Relaxed structures: TiS

In TiS, one Ti atom in 18 was replaced by Li, Cu or Ru. All runs used one cell of 36 atoms, in which the atoms and the lattice relaxed.

Li substituting for Ti in TiS (P63/mmc), 1 in 18, relaxed in r2SCAN:
{"group": "R-3m", "cell": {"a": 9.914, "c": 18.992}, "sites": [["Li", "3a", 0, 0, 0], ["S", "18h", 0.1065, 0.5533, 0.7488], ["S", "18h", 0.1099, 0.2198, 0.7508], ["S", "18h", 0.1105, 0.2209, 0.4179], ["Ti", "3b", 0, 0, 0.5], ["Ti", "6c", 0, 0, 0.1632], ["Ti", "6c", 0, 0, 0.333], ["Ti", "18f", 0, 0.3454, 0], ["Ti", "18g", 0, 0.3341, 0.5]]}

Li substituting for Ti in TiS (P63/mmc), 1 in 18, relaxed in PBEsol:
{"group": "R-3m", "cell": {"a": 9.703, "c": 19.028}, "sites": [["Li", "3a", 0, 0, 0], ["S", "18h", 0.1083, 0.5542, 0.7493], ["S", "18h", 0.1105, 0.221, 0.7504], ["S", "18h", 0.1107, 0.2215, 0.4172], ["Ti", "3b", 0, 0, 0.5], ["Ti", "6c", 0, 0, 0.1644], ["Ti", "6c", 0, 0, 0.333], ["Ti", "18f", 0, 0.3405, 0], ["Ti", "18g", 0, 0.3332, 0.5]]}

Cu substituting for Ti in TiS (P63/mmc), 1 in 18, relaxed in r2SCAN:
{"group": "R-3m", "cell": {"a": 9.912, "c": 18.979}, "sites": [["Cu", "3a", 0, 0, 0], ["S", "18h", 0.106, 0.553, 0.7486], ["S", "18h", 0.1096, 0.2192, 0.7504], ["S", "18h", 0.1107, 0.2214, 0.4183], ["Ti", "3b", 0, 0, 0.5], ["Ti", "6c", 0, 0, 0.1627], ["Ti", "6c", 0, 0, 0.3335], ["Ti", "18f", 0, 0.3466, 0], ["Ti", "18g", 0, 0.3358, 0.5]]}

Cu substituting for Ti in TiS (P63/mmc), 1 in 18, relaxed in PBEsol:
{"group": "R-3m", "cell": {"a": 9.698, "c": 19.029}, "sites": [["Cu", "3a", 0, 0, 0], ["S", "18h", 0.108, 0.554, 0.7497], ["S", "18h", 0.1104, 0.2208, 0.7499], ["S", "18h", 0.111, 0.222, 0.4175], ["Ti", "3b", 0, 0, 0.5], ["Ti", "6c", 0, 0, 0.1647], ["Ti", "6c", 0, 0, 0.3334], ["Ti", "18f", 0, 0.3402, 0], ["Ti", "18g", 0, 0.3344, 0.5]]}

Ru substituting for Ti in TiS (P63/mmc), 1 in 18, relaxed in r2SCAN:
{"group": "R-3m", "cell": {"a": 9.839, "c": 19.075}, "sites": [["Ru", "3a", 0, 0, 0], ["S", "18h", 0.109, 0.5545, 0.7512], ["S", "18h", 0.1104, 0.5552, 0.0834], ["S", "18h", 0.1105, 0.221, 0.7497], ["Ti", "3b", 0, 0, 0.5], ["Ti", "6c", 0, 0, 0.1644], ["Ti", "6c", 0, 0, 0.3336], ["Ti", "18f", 0, 0.332, 0], ["Ti", "18g", 0, 0.3326, 0.5]]}

Ru substituting for Ti in TiS (P63/mmc), 1 in 18, relaxed in PBEsol:
{"group": "R-3m", "cell": {"a": 9.648, "c": 19.086}, "sites": [["Ru", "3a", 0, 0, 0], ["S", "18h", 0.1091, 0.5546, 0.7513], ["S", "18h", 0.1102, 0.5551, 0.0834], ["S", "18h", 0.1106, 0.2212, 0.7495], ["Ti", "3b", 0, 0, 0.5], ["Ti", "6c", 0, 0, 0.1649], ["Ti", "6c", 0, 0, 0.3337], ["Ti", "18f", 0, 0.3315, 0], ["Ti", "18g", 0, 0.333, 0.5]]}
